Relaxed structures: OsRuB4

Biaxial strain was applied to OsRuB4 in the (001) plane. Positive strain is tensile. Indices refer to the conventional cell of the ordered crystal (Pmm2). The atoms and the rest of the lattice relaxed, so that the only stress is the imposed one.

OsRuB4 (Pmm2), -2% biaxial strain in the (001) plane, relaxed in PBEsol:
{"group": "Pmm2", "cell": {"a": 2.799, "b": 4.556, "c": 4.073}, "sites": [["B", "2g", 0, 0.1946, 0.3631], ["B", "2h", 0.5, 0.3065, 0.6367], ["Os", "1a", 0, 0, 0.8487], ["Ru", "1d", 0.5, 0.5, 0.1516]]}

OsRuB4 (Pmm2), -1% biaxial strain in the (001) plane, relaxed in PBEsol:
{"group": "Pmm2", "cell": {"a": 2.828, "b": 4.602, "c": 4.057}, "sites": [["B", "2g", 0, 0.1952, 0.3626], ["B", "2h", 0.5, 0.3058, 0.6372], ["Os", "1a", 0, 0, 0.8481], ["Ru", "1d", 0.5, 0.5, 0.1522]]}

OsRuB4 (Pmm2), +1% biaxial strain in the (001) plane, relaxed in PBEsol:
{"group": "Pmm2", "cell": {"a": 2.885, "b": 4.695, "c": 4.026}, "sites": [["B", "2g", 0, 0.1967, 0.362], ["B", "2h", 0.5, 0.3041, 0.6379], ["Os", "1a", 0, 0, 0.8474], ["Ru", "1d", 0.5, 0.5, 0.1529]]}

OsRuB4 (Pmm2), +2% biaxial strain in the (001) plane, relaxed in PBEsol:
{"group": "Pmm2", "cell": {"a": 2.914, "b": 4.742, "c": 4.01}, "sites": [["B", "2g", 0, 0.1976, 0.3617], ["B", "2h", 0.5, 0.303, 0.6381], ["Os", "1a", 0, 0, 0.847], ["Ru", "1d", 0.5, 0.5, 0.1533]]}

OsRuB4 (Pmm2), +2% biaxial strain in the (001) plane, other dimensions held, relaxed in PBEsol:
{"group": "Pmm2", "cell": {"a": 2.914, "b": 4.742, "c": 4.042}, "sites": [["B", "2g", 0, 0.197, 0.3616], ["B", "2h", 0.5, 0.3035, 0.6383], ["Os", "1a", 0, 0, 0.8459], ["Ru", "1d", 0.5, 0.5, 0.1544]]}
